Relaxed structures: RuPdGa2

One point defect at a time was put into RuPdGa2: Pd-on-Ga antisite; Ga-on-Ru antisite; Ga-on-Pd antisite. The perfect cell has 32 atoms. Its lattice was held, and the atoms relaxed.

RuPdGa2 (Fm-3m), relaxed in r2SCAN+SOC:
{"group": "Fm-3m", "cell": {"a": 6.055}, "sites": [["Ga", "8c", 0.25, 0.25, 0.25], ["Pd", "4b", 0, 0, 0.5], ["Ru", "4a", 0, 0, 0]]}

A neutral Pd-on-Ga antisite in RuPdGa2 (Fm-3m), 32-atom cell, relaxed in r2SCAN:
{"group": "F-43m", "cell": {"a": 12.11}, "sites": [["Ga", "4b", 0, 0, 0.5], ["Ga", "4c", 0.25, 0.25, 0.25], ["Ga", "4d", 0.25, 0.25, 0.75], ["Ga", "24f", 0, 0, 0.2432], ["Ga", "24g", 0.0001, 0.25, 0.25], ["Pd", "4a", 0, 0, 0], ["Pd", "16e", 0.1238, 0.1238, 0.3762], ["Pd", "16e", 0.1296, 0.1296, 0.8704], ["Ru", "16e", 0.1232, 0.1232, 0.6232], ["Ru", "16e", 0.1289, 0.1289, 0.1289]]}

A neutral Pd-on-Ga antisite in RuPdGa2 (Fm-3m), 32-atom cell, relaxed in PBEsol:
{"group": "F-43m", "cell": {"a": 12.072}, "sites": [["Ga", "4b", 0, 0, 0.5], ["Ga", "4c", 0.25, 0.25, 0.25], ["Ga", "4d", 0.25, 0.25, 0.75], ["Ga", "24f", 0, 0, 0.2432], ["Ga", "24g", 0.0001, 0.25, 0.25], ["Pd", "4a", 0, 0, 0], ["Pd", "16e", 0.124, 0.124, 0.376], ["Pd", "16e", 0.1293, 0.1293, 0.8707], ["Ru", "16e", 0.1233, 0.1233, 0.6233], ["Ru", "16e", 0.1285, 0.1285, 0.1285]]}

A neutral Pd-on-Ga antisite in RuPdGa2 (Fm-3m), 32-atom cell, relaxed in r2SCAN+SOC:
{"group": "F-43m", "cell": {"a": 12.11}, "sites": [["Ga", "4b", 0, 0, 0.5], ["Ga", "4c", 0.25, 0.25, 0.25], ["Ga", "4d", 0.25, 0.25, 0.75], ["Ga", "24f", 0, 0, 0.2431], ["Ga", "24g", 0.0001, 0.25, 0.25], ["Pd", "4a", 0, 0, 0], ["Pd", "16e", 0.1238, 0.1238, 0.3762], ["Pd", "16e", 0.1296, 0.1296, 0.8704], ["Ru", "16e", 0.1231, 0.1231, 0.6231], ["Ru", "16e", 0.1289, 0.1289, 0.1289]]}

A neutral Ga-on-Ru antisite in RuPdGa2 (Fm-3m), 32-atom cell, relaxed in r2SCAN:
{"group": "Fm-3m", "cell": {"a": 12.11}, "sites": [["Ga", "4a", 0, 0, 0], ["Ga", "32f", 0.1233, 0.1233, 0.3767], ["Ga", "32f", 0.1285, 0.1285, 0.1285], ["Pd", "8c", 0.25, 0.25, 0.25], ["Pd", "24e", 0, 0, 0.2475], ["Ru", "4b", 0, 0, 0.5], ["Ru", "24d", 0, 0.25, 0.25]]}

A neutral Ga-on-Ru antisite in RuPdGa2 (Fm-3m), 32-atom cell, relaxed in PBEsol:
{"group": "Fm-3m", "cell": {"a": 12.072}, "sites": [["Ga", "4a", 0, 0, 0], ["Ga", "32f", 0.1235, 0.1235, 0.3765], ["Ga", "32f", 0.1285, 0.1285, 0.1285], ["Pd", "8c", 0.25, 0.25, 0.25], ["Pd", "24e", 0, 0, 0.2478], ["Ru", "4b", 0, 0, 0.5], ["Ru", "24d", 0, 0.25, 0.25]]}

A neutral Ga-on-Ru antisite in RuPdGa2 (Fm-3m), 32-atom cell, relaxed in r2SCAN+SOC:
{"group": "Fm-3m", "cell": {"a": 12.11}, "sites": [["Ga", "4a", 0, 0, 0], ["Ga", "32f", 0.1233, 0.1233, 0.3767], ["Ga", "32f", 0.1285, 0.1285, 0.1285], ["Pd", "8c", 0.25, 0.25, 0.25], ["Pd", "24e", 0, 0, 0.2475], ["Ru", "4b", 0, 0, 0.5], ["Ru", "24d", 0, 0.25, 0.25]]}

A neutral Ga-on-Pd antisite in RuPdGa2 (Fm-3m), 32-atom cell, relaxed in r2SCAN:
{"group": "Fm-3m", "cell": {"a": 12.11}, "sites": [["Ga", "4b", 0, 0, 0.5], ["Ga", "32f", 0.1238, 0.1238, 0.1238], ["Ga", "32f", 0.1272, 0.1272, 0.3728], ["Pd", "4a", 0, 0, 0], ["Pd", "24d", 0, 0.25, 0.25], ["Ru", "8c", 0.25, 0.25, 0.25], ["Ru", "24e", 0, 0, 0.2541]]}

A neutral Ga-on-Pd antisite in RuPdGa2 (Fm-3m), 32-atom cell, relaxed in PBEsol:
{"group": "Fm-3m", "cell": {"a": 12.072}, "sites": [["Ga", "4b", 0, 0, 0.5], ["Ga", "32f", 0.1239, 0.1239, 0.1239], ["Ga", "32f", 0.1272, 0.1272, 0.3728], ["Pd", "4a", 0, 0, 0], ["Pd", "24d", 0, 0.25, 0.25], ["Ru", "8c", 0.25, 0.25, 0.25], ["Ru", "24e", 0, 0, 0.2537]]}

A neutral Ga-on-Pd antisite in RuPdGa2 (Fm-3m), 32-atom cell, relaxed in r2SCAN+SOC:
{"group": "Fm-3m", "cell": {"a": 12.11}, "sites": [["Ga", "4b", 0, 0, 0.5], ["Ga", "32f", 0.1238, 0.1238, 0.1238], ["Ga", "32f", 0.1272, 0.1272, 0.3728], ["Pd", "4a", 0, 0, 0], ["Pd", "24d", 0, 0.25, 0.25], ["Ru", "8c", 0.25, 0.25, 0.25], ["Ru", "24e", 0, 0, 0.2541]]}
